Relaxed structures: Zr6CN5

One point defect at a time was put into Zr6CN5: C-on-N antisite (site 2 of 3); Zr vacancy (site 3 of 4); N interstitial. The perfect cell has 24 atoms. Its lattice was held, and the atoms relaxed.

Zr6CN5 (P2/m), relaxed in PBEsol (VASP):
{"group": "P2/m", "cell": {"a": 4.565, "b": 4.58, "c": 7.237, "beta": 108.39}, "sites": [["C", "1a", 0, 0, 0], ["N", "1e", 0.5, 0.5, 0], ["N", "2m", 0.3324, 0, 0.6651], ["N", "2n", 0.1685, 0.5, 0.3371], ["Zr", "1b", 0, 0.5, 0], ["Zr", "1d", 0.5, 0, 0], ["Zr", "2m", 0.1652, 0, 0.3302], ["Zr", "2n", 0.3351, 0.5, 0.6703]]}

A neutral C-on-N antisite (site 2 of 3) in Zr6CN5 (P2/m), 24-atom cell, relaxed in PBEsol (VASP):
24
Lattice="4.5653 0 4.5796 -4.5653 0 4.5796 2.2826 -6.8676 0" pbc="T T T"
C 2.283 -6.857 0.006
N 0.005 -6.852 2.29
Zr -0.001 -4.586 2.29
N 2.276 -4.571 2.29
N 0 -2.316 2.29
Zr 2.297 -2.28 2.29
Zr 0 -0.008 2.29
N 2.276 -0.001 2.29
C 2.283 -6.857 4.573
Zr -2.282 -4.593 4.579
N 0 -4.581 4.573
Zr 2.283 -4.593 4.58
N 4.566 -4.581 4.587
N -2.283 -2.298 4.58
Zr 0 -2.276 4.589
N 2.282 -2.298 4.579
Zr 4.565 -2.276 4.57
Zr -2.283 -0.006 4.579
Zr 2.283 -0.006 4.58
Zr 0.002 -4.572 6.869
N 2.291 -4.553 6.869
C -0.001 -2.308 6.869
Zr 2.268 -2.268 6.869
Zr -0.001 -0.008 6.869

A neutral Zr vacancy (site 3 of 4) in Zr6CN5 (P2/m), 24-atom cell, relaxed in PBEsol (VASP):
{"group": "C2/m", "cell": {"a": 9.131, "b": 9.159, "c": 7.237, "beta": 108.39}, "sites": [["C", "4i", 0.2435, 0.5, 0.9966], ["N", "4g", 0, 0.2594, 0], ["N", "4i", 0.0828, 0.5, 0.3318], ["N", "4i", 0.0888, 0, 0.3498], ["N", "8j", 0.1655, 0.2501, 0.6632], ["Zr", "2b", 0, 0.5, 0], ["Zr", "4e", 0.25, 0.25, 0], ["Zr", "4i", 0.1641, 0, 0.6797], ["Zr", "4i", 0.1725, 0.5, 0.6725], ["Zr", "8j", 0.0816, 0.244, 0.3254]]}

A neutral N interstitial in Zr6CN5 (P2/m), 24-atom cell, relaxed in PBEsol (VASP):
25
Lattice="4.5653 0 4.5796 -4.5653 0 4.5796 2.2826 -6.8676 0" pbc="T T T"
Zr 2.379 -2.195 2.198
Zr -0.015 -4.618 2.296
N 2.261 -4.539 2.321
N 0.031 -2.337 2.292
Zr -0.052 -0.016 2.317
N 4.427 -6.801 2.436
N -2.42 -2.43 4.495
Zr 0.069 -2.44 4.498
N 2.271 -2.324 4.546
Zr -0.131 -6.828 4.56
Zr -2.352 -4.607 4.643
N -0.03 -4.605 4.595
Zr 2.276 -4.61 4.587
N 4.525 -4.603 4.607
Zr 4.514 -2.3 4.622
C -0.067 -0.042 4.641
Zr 2.249 -0.022 4.641
C 4.503 -0.011 4.637
N -0.845 -0.91 5.44
Zr -0.035 -4.636 6.906
N 2.255 -4.57 6.907
Zr 2.232 -2.32 6.917
N 2.243 -0.021 6.906
Zr 2.294 -6.806 7.001
N 0.067 -2.465 7.011
